Relaxed structures: TaNb2W4Mo

In TaNb2W4Mo, every Mo atom was replaced by Ti, Cr, Cu or Ru. Each began in the structure of TaNb2W4Mo, and the atoms and the lattice relaxed within its symmetry.

TaNb2W4Mo (R-3m), relaxed in PBEsol (our DFT code):
{"group": "R-3m", "cell": {"a": 4.517, "c": 22.051}, "sites": [["Mo", "3b", 0, 0, 0.5], ["Nb", "6c", 0, 0, 0.3769], ["Ta", "3a", 0, 0, 0], ["W", "6c", 0, 0, 0.1266], ["W", "6c", 0, 0, 0.2483]]}

TaNb2W4Mo (R-3m), relaxed in GAM (VASP):
{"group": "R-3m", "cell": {"a": 4.551, "c": 22.223}, "sites": [["Mo", "3b", 0, 0, 0.5], ["Nb", "6c", 0, 0, 0.377], ["Ta", "3a", 0, 0, 0], ["W", "6c", 0, 0, 0.1267], ["W", "6c", 0, 0, 0.2487]]}

TaNb2W4Mo (R-3m), relaxed in HSE12s (our DFT code):
{"group": "R-3m", "cell": {"a": 4.537, "c": 22.01}, "sites": [["Mo", "3b", 0, 0, 0.5], ["Nb", "6c", 0, 0, 0.3773], ["Ta", "3a", 0, 0, 0], ["W", "6c", 0, 0, 0.127], ["W", "6c", 0, 0, 0.2484]]}

TaNb2W4Mo (R-3m), relaxed in HSE06 (our DFT code):
{"group": "R-3m", "cell": {"a": 4.54, "c": 22.041}, "sites": [["Mo", "3b", 0, 0, 0.5], ["Nb", "6c", 0, 0, 0.3772], ["Ta", "3a", 0, 0, 0], ["W", "6c", 0, 0, 0.1269], ["W", "6c", 0, 0, 0.2484]]}

TaNb2W4Ti (R-3m), relaxed in PBEsol (our DFT code):
{"group": "R-3m", "cell": {"a": 4.503, "c": 22.214}, "sites": [["Nb", "6c", 0, 0, 0.3754], ["Ta", "3a", 0, 0, 0], ["Ti", "3b", 0, 0, 0.5], ["W", "6c", 0, 0, 0.1251], ["W", "6c", 0, 0, 0.2465]]}

TaNb2W4Ti (R-3m), relaxed in GAM (VASP):
{"group": "R-3m", "cell": {"a": 4.55, "c": 22.351}, "sites": [["Nb", "6c", 0, 0, 0.3757], ["Ta", "3a", 0, 0, 0], ["Ti", "3b", 0, 0, 0.5], ["W", "6c", 0, 0, 0.1253], ["W", "6c", 0, 0, 0.2472]]}

TaNb2W4Ti (R-3m), relaxed in HSE12s (our DFT code):
{"group": "R-3m", "cell": {"a": 4.507, "c": 22.468}, "sites": [["Nb", "6c", 0, 0, 0.3747], ["Ta", "3a", 0, 0, 0], ["Ti", "3b", 0, 0, 0.5], ["W", "6c", 0, 0, 0.1246], ["W", "6c", 0, 0, 0.2456]]}

TaNb2W4Cr (R-3m), relaxed in PBEsol (our DFT code):
{"group": "R-3m", "cell": {"a": 4.472, "c": 21.88}, "sites": [["Cr", "3b", 0, 0, 0.5], ["Nb", "6c", 0, 0, 0.3782], ["Ta", "3a", 0, 0, 0], ["W", "6c", 0, 0, 0.1276], ["W", "6c", 0, 0, 0.2475]]}

TaNb2W4Cr (R-3m), relaxed in GAM (VASP):
{"group": "R-3m", "cell": {"a": 4.508, "c": 22.027}, "sites": [["Cr", "3b", 0, 0, 0.5], ["Nb", "6c", 0, 0, 0.3784], ["Ta", "3a", 0, 0, 0], ["W", "6c", 0, 0, 0.1277], ["W", "6c", 0, 0, 0.2483]]}

TaNb2W4Cr (R-3m), relaxed in HSE12s (our DFT code):
{"group": "R-3m", "cell": {"a": 4.498, "c": 21.837}, "sites": [["Cr", "3b", 0, 0, 0.5], ["Nb", "6c", 0, 0, 0.3793], ["Ta", "3a", 0, 0, 0], ["W", "6c", 0, 0, 0.1284], ["W", "6c", 0, 0, 0.2479]]}

TaNb2W4Cu (R-3m), relaxed in PBEsol (our DFT code):
{"group": "R-3m", "cell": {"a": 4.471, "c": 22.035}, "sites": [["Cu", "3b", 0, 0, 0.5], ["Nb", "6c", 0, 0, 0.3768], ["Ta", "3a", 0, 0, 0], ["W", "6c", 0, 0, 0.1255], ["W", "6c", 0, 0, 0.2448]]}

TaNb2W4Cu (R-3m), relaxed in GAM (VASP):
{"group": "R-3m", "cell": {"a": 4.519, "c": 22.144}, "sites": [["Cu", "3b", 0, 0, 0.5], ["Nb", "6c", 0, 0, 0.3773], ["Ta", "3a", 0, 0, 0], ["W", "6c", 0, 0, 0.1261], ["W", "6c", 0, 0, 0.2464]]}

TaNb2W4Cu (R-3m), relaxed in HSE12s (our DFT code):
{"group": "R-3m", "cell": {"a": 4.49, "c": 22.11}, "sites": [["Cu", "3b", 0, 0, 0.5], ["Nb", "6c", 0, 0, 0.3769], ["Ta", "3a", 0, 0, 0], ["W", "6c", 0, 0, 0.1255], ["W", "6c", 0, 0, 0.2448]]}

TaNb2W4Ru (R-3m), relaxed in PBEsol (our DFT code):
{"group": "R-3m", "cell": {"a": 4.506, "c": 21.884}, "sites": [["Nb", "6c", 0, 0, 0.3771], ["Ru", "3b", 0, 0, 0.5], ["Ta", "3a", 0, 0, 0], ["W", "6c", 0, 0, 0.1264], ["W", "6c", 0, 0, 0.2472]]}

TaNb2W4Ru (R-3m), relaxed in GAM (VASP):
{"group": "R-3m", "cell": {"a": 4.541, "c": 22.046}, "sites": [["Nb", "6c", 0, 0, 0.3773], ["Ru", "3b", 0, 0, 0.5], ["Ta", "3a", 0, 0, 0], ["W", "6c", 0, 0, 0.1265], ["W", "6c", 0, 0, 0.2478]]}

TaNb2W4Ru (R-3m), relaxed in HSE12s (our DFT code):
{"group": "R-3m", "cell": {"a": 4.515, "c": 21.935}, "sites": [["Nb", "6c", 0, 0, 0.3777], ["Ru", "3b", 0, 0, 0.5], ["Ta", "3a", 0, 0, 0], ["W", "6c", 0, 0, 0.1264], ["W", "6c", 0, 0, 0.2469]]}

TaNb2W4Ru (R-3m), relaxed in HSE06 (our DFT code):
{"group": "R-3m", "cell": {"a": 4.52, "c": 21.956}, "sites": [["Nb", "6c", 0, 0, 0.3776], ["Ru", "3b", 0, 0, 0.5], ["Ta", "3a", 0, 0, 0], ["W", "6c", 0, 0, 0.1263], ["W", "6c", 0, 0, 0.247]]}
